Relaxed structures: ZrNBr

In ZrNBr, every Zr atom was replaced by Ti or Sn. Each began in the structure of ZrNBr, and the atoms and the lattice relaxed within its symmetry.

ZrNBr (R-3m), relaxed in r2SCAN+D3(BJ) (VASP):
{"group": "R-3m", "cell": {"a": 3.641, "c": 29.28}, "sites": [["Br", "6c", 0, 0, 0.3882], ["N", "6c", 0, 0, 0.1961], ["Zr", "6c", 0, 0, 0.1223]]}

ZrNBr (R-3m), relaxed in rev-vdW-DF2 (VASP):
{"group": "R-3m", "cell": {"a": 3.645, "c": 29.366}, "sites": [["Br", "6c", 0, 0, 0.3882], ["N", "6c", 0, 0, 0.1962], ["Zr", "6c", 0, 0, 0.1223]]}

ZrNBr (R-3m), relaxed in r2SCAN+rVV10 (VASP):
{"group": "R-3m", "cell": {"a": 3.644, "c": 29.33}, "sites": [["Br", "6c", 0, 0, 0.3883], ["N", "6c", 0, 0, 0.1961], ["Zr", "6c", 0, 0, 0.1223]]}

ZrNBr (R-3m), relaxed in SCAN+rVV10 (VASP):
{"group": "R-3m", "cell": {"a": 3.642, "c": 29.363}, "sites": [["Br", "6c", 0, 0, 0.3885], ["N", "6c", 0, 0, 0.1961], ["Zr", "6c", 0, 0, 0.1224]]}

ZrNBr (R-3m), relaxed in LDA (SIESTA):
{"group": "R-3m", "cell": {"a": 3.603, "c": 28.626}, "sites": [["Br", "6c", 0, 0, 0.387], ["N", "6c", 0, 0, 0.1967], ["Zr", "6c", 0, 0, 0.1215]]}

TiNBr (R-3m), relaxed in r2SCAN+D3(BJ) (VASP):
{"group": "R-3m", "cell": {"a": 3.431, "c": 28.354}, "sites": [["Br", "6c", 0, 0, 0.3908], ["N", "6c", 0, 0, 0.1954], ["Ti", "6c", 0, 0, 0.1246]]}

TiNBr (R-3m), relaxed in rev-vdW-DF2 (VASP):
{"group": "R-3m", "cell": {"a": 3.436, "c": 28.516}, "sites": [["Br", "6c", 0, 0, 0.3909], ["N", "6c", 0, 0, 0.1955], ["Ti", "6c", 0, 0, 0.1248]]}

TiNBr (R-3m), relaxed in r2SCAN+rVV10 (VASP):
{"group": "R-3m", "cell": {"a": 3.438, "c": 28.452}, "sites": [["Br", "6c", 0, 0, 0.391], ["N", "6c", 0, 0, 0.1953], ["Ti", "6c", 0, 0, 0.1247]]}

TiNBr (R-3m), relaxed in SCAN+rVV10 (VASP):
{"group": "R-3m", "cell": {"a": 3.432, "c": 28.455}, "sites": [["Br", "6c", 0, 0, 0.3911], ["N", "6c", 0, 0, 0.1952], ["Ti", "6c", 0, 0, 0.1247]]}

TiNBr (R-3m), relaxed in LDA (SIESTA):
{"group": "R-3m", "cell": {"a": 3.39, "c": 27.92}, "sites": [["Br", "6c", 0, 0, 0.3899], ["N", "6c", 0, 0, 0.1959], ["Ti", "6c", 0, 0, 0.1242]]}

SnNBr (R-3m), unstable to distortion according to a learned potential, relaxed in r2SCAN+D3(BJ) (VASP):
{"group": "R-3m", "cell": {"a": 3.583, "c": 30.487}, "sites": [["Br", "6c", 0, 0, 0.3859], ["N", "6c", 0, 0, 0.1966], ["Sn", "6c", 0, 0, 0.1201]]}

SnNBr (R-3m), unstable to distortion according to a learned potential, relaxed in rev-vdW-DF2 (VASP):
{"group": "R-3m", "cell": {"a": 3.615, "c": 30.567}, "sites": [["Br", "6c", 0, 0, 0.3851], ["N", "6c", 0, 0, 0.1964], ["Sn", "6c", 0, 0, 0.1198]]}

SnNBr (R-3m), unstable to distortion according to a learned potential, relaxed in r2SCAN+rVV10 (VASP):
{"group": "R-3m", "cell": {"a": 3.584, "c": 30.409}, "sites": [["Br", "6c", 0, 0, 0.3859], ["N", "6c", 0, 0, 0.1965], ["Sn", "6c", 0, 0, 0.1203]]}

SnNBr (R-3m), unstable to distortion according to a learned potential, relaxed in SCAN+rVV10 (VASP):
{"group": "R-3m", "cell": {"a": 3.59, "c": 30.521}, "sites": [["Br", "6c", 0, 0, 0.3861], ["N", "6c", 0, 0, 0.1965], ["Sn", "6c", 0, 0, 0.1203]]}

SnNBr (R-3m), unstable to distortion according to a learned potential, relaxed in LDA (SIESTA):
{"group": "R-3m", "cell": {"a": 3.591, "c": 29.774}, "sites": [["Br", "6c", 0, 0, 0.3828], ["N", "6c", 0, 0, 0.1969], ["Sn", "6c", 0, 0, 0.1183]]}

TiNBr (R-3m), held on the lattice of ZrNBr, relaxed in r2SCAN+D3(BJ) (VASP):
{"group": "R-3m", "cell": {"a": 3.641, "c": 29.279}, "sites": [["Br", "6c", 0, 0, 0.3987], ["N", "6c", 0, 0, 0.1933], ["Ti", "6c", 0, 0, 0.1283]]}

TiNBr (R-3m), held on the lattice of ZrNBr, relaxed in rev-vdW-DF2 (VASP):
{"group": "R-3m", "cell": {"a": 3.645, "c": 29.366}, "sites": [["Br", "6c", 0, 0, 0.3987], ["N", "6c", 0, 0, 0.1935], ["Ti", "6c", 0, 0, 0.1284]]}

TiNBr (R-3m), held on the lattice of ZrNBr, relaxed in r2SCAN+rVV10 (VASP):
{"group": "R-3m", "cell": {"a": 3.644, "c": 29.331}, "sites": [["Br", "6c", 0, 0, 0.3987], ["N", "6c", 0, 0, 0.1934], ["Ti", "6c", 0, 0, 0.1282]]}

TiNBr (R-3m), held on the lattice of ZrNBr, relaxed in SCAN+rVV10 (VASP):
{"group": "R-3m", "cell": {"a": 3.642, "c": 29.365}, "sites": [["Br", "6c", 0, 0, 0.399], ["N", "6c", 0, 0, 0.1933], ["Ti", "6c", 0, 0, 0.1284]]}

TiNBr (R-3m), held on the lattice of ZrNBr, relaxed in LDA (SIESTA):
{"group": "R-3m", "cell": {"a": 3.603, "c": 28.627}, "sites": [["Br", "6c", 0, 0, 0.3977], ["N", "6c", 0, 0, 0.1942], ["Ti", "6c", 0, 0, 0.1278]]}
